Relaxed structures: Li4Cu2AgAl

Films of Li4Cu2AgAl with (11-20) faces were cut to different thicknesses. Each has the bulk's composition, and bare surfaces. Indices refer to the conventional cell of the ordered crystal (R-3m). On the cubic axes of the simpler crystal in which Al and Ag aren't told apart, (11-20) is of the type {110}. The in-plane lattice was held at the bulk's, and all atoms relaxed.

Li4Cu2AgAl (R-3m), relaxed in PBEsol (GPAW):
{"group": "R-3m", "cell": {"a": 4.255, "c": 21.007}, "sites": [["Ag", "3b", 0, 0, 0.5], ["Al", "3a", 0, 0, 0], ["Cu", "6c", 0, 0, 0.2574], ["Li", "6c", 0, 0, 0.1276], ["Li", "6c", 0, 0, 0.3784]]}

The (11-20) surface of Li4Cu2AgAl (R-3m), 4.2 Å film, relaxed in PBEsol (GPAW):
16
Lattice="7.421 0.014 0 -2.4525 6.9494 0 0 0 15.1201" pbc="T T F"
Li 6.054 0.497 5.847
Li -1.086 6.467 5.847
Li 3.629 2.451 6.045
Li 1.339 4.513 6.045
Al -1.226 3.475 6.673
Ag 3.71 0.007 7.006
Cu 0.665 1.924 7.067
Cu 4.304 5.039 7.067
Cu 5.53 1.564 8.053
Ag 2.484 3.482 8.114
Cu -0.562 5.399 8.053
Al 0 0 8.447
Li 2.566 1.038 9.075
Li 2.403 5.925 9.075
Li 0.141 2.992 9.273
Li 4.828 3.971 9.273

The (11-20) surface of Li4Cu2AgAl (R-3m), 6.4 Å film, relaxed in PBEsol (GPAW):
24
Lattice="7.421 0.014 0 -2.4525 6.9494 0 0 0 17.2402" pbc="T T F"
Li 6.204 0.868 6.186
Li -1.235 6.095 6.186
Li 3.66 2.648 6.295
Li 1.308 4.316 6.295
Ag 3.71 0.007 6.483
Cu 1.254 1.626 6.793
Al -1.226 3.475 6.831
Cu 3.715 5.338 6.793
Al 0 0 8.62
Li 2.686 0.858 8.62
Cu 5.297 1.82 8.62
Li 0.23 2.629 8.62
Ag 2.484 3.482 8.62
Li 4.738 4.334 8.62
Cu -0.329 5.143 8.62
Li 2.282 6.105 8.62
Cu 1.254 1.626 10.447
Al -1.226 3.475 10.41
Cu 3.715 5.338 10.447
Ag 3.71 0.007 10.757
Li 3.66 2.648 10.945
Li 1.308 4.316 10.945
Li 6.204 0.868 11.054
Li -1.235 6.095 11.054

The (11-20) surface of Li4Cu2AgAl (R-3m), 8.5 Å film, relaxed in PBEsol (GPAW):
32
Lattice="7.421 0.014 0 -2.4525 6.9494 0 0 0 19.3603" pbc="T T F"
Li 6.067 0.649 5.613
Li -1.099 6.314 5.613
Li 3.573 2.491 5.88
Li 1.396 4.472 5.88
Al -1.226 3.475 6.483
Ag 3.71 0.007 6.665
Cu 0.775 1.963 6.71
Cu 4.193 5.001 6.71
Cu 5.309 1.653 7.922
Cu -0.34 5.31 7.922
Al 0 0 7.957
Ag 2.484 3.482 8.085
Li 2.523 0.954 8.772
Li 2.446 6.009 8.772
Li 0.032 2.743 9.001
Li 4.936 4.221 9.001
Li 6.162 0.746 10.359
Li -1.194 6.217 10.359
Li 3.672 2.535 10.588
Li 1.296 4.429 10.588
Ag 3.71 0.007 11.275
Cu 0.886 1.835 11.438
Al -1.226 3.475 11.403
Cu 4.082 5.128 11.438
Cu 5.419 1.526 12.651
Ag 2.484 3.482 12.695
Cu -0.451 5.437 12.651
Al 0 0 12.877
Li 2.622 0.997 13.48
Li 2.346 5.966 13.48
Li 0.127 2.839 13.747
Li 4.841 4.124 13.747

The (11-20) surface of Li4Cu2AgAl (R-3m), 10.6 Å film, relaxed in PBEsol (GPAW):
40
Lattice="7.421 0.014 0 -2.4525 6.9494 0 0 0 21.4804" pbc="T T F"
Li 6.136 0.748 6.008
Li -1.167 6.215 6.008
Li 3.625 2.566 6.09
Li 1.343 4.397 6.09
Ag 3.71 0.007 6.679
Al -1.226 3.475 6.732
Cu 0.933 1.822 6.783
Cu 4.035 5.142 6.783
Ag 2.484 3.482 8.306
Al 0 0 8.426
Cu 5.198 1.749 8.366
Cu -0.229 5.215 8.366
Li 2.528 0.943 8.653
Li 2.441 6.02 8.653
Li 0.131 2.688 8.827
Li 4.838 4.275 8.827
Ag 3.71 0.007 10.74
Li 6.125 0.889 10.74
Cu 1.153 1.598 10.74
Li 3.606 2.645 10.74
Al -1.226 3.475 10.74
Li 1.362 4.319 10.74
Cu 3.816 5.366 10.74
Li -1.157 6.075 10.74
Li 0.131 2.688 12.653
Li 4.838 4.275 12.653
Li 2.528 0.943 12.828
Li 2.441 6.02 12.828
Al 0 0 13.054
Cu 5.198 1.749 13.114
Cu -0.229 5.215 13.114
Ag 2.484 3.482 13.175
Cu 0.933 1.822 14.698
Al -1.226 3.475 14.749
Cu 4.035 5.142 14.698
Ag 3.71 0.007 14.801
Li 3.625 2.566 15.391
Li 1.343 4.397 15.391
Li 6.136 0.748 15.472
Li -1.167 6.215 15.472
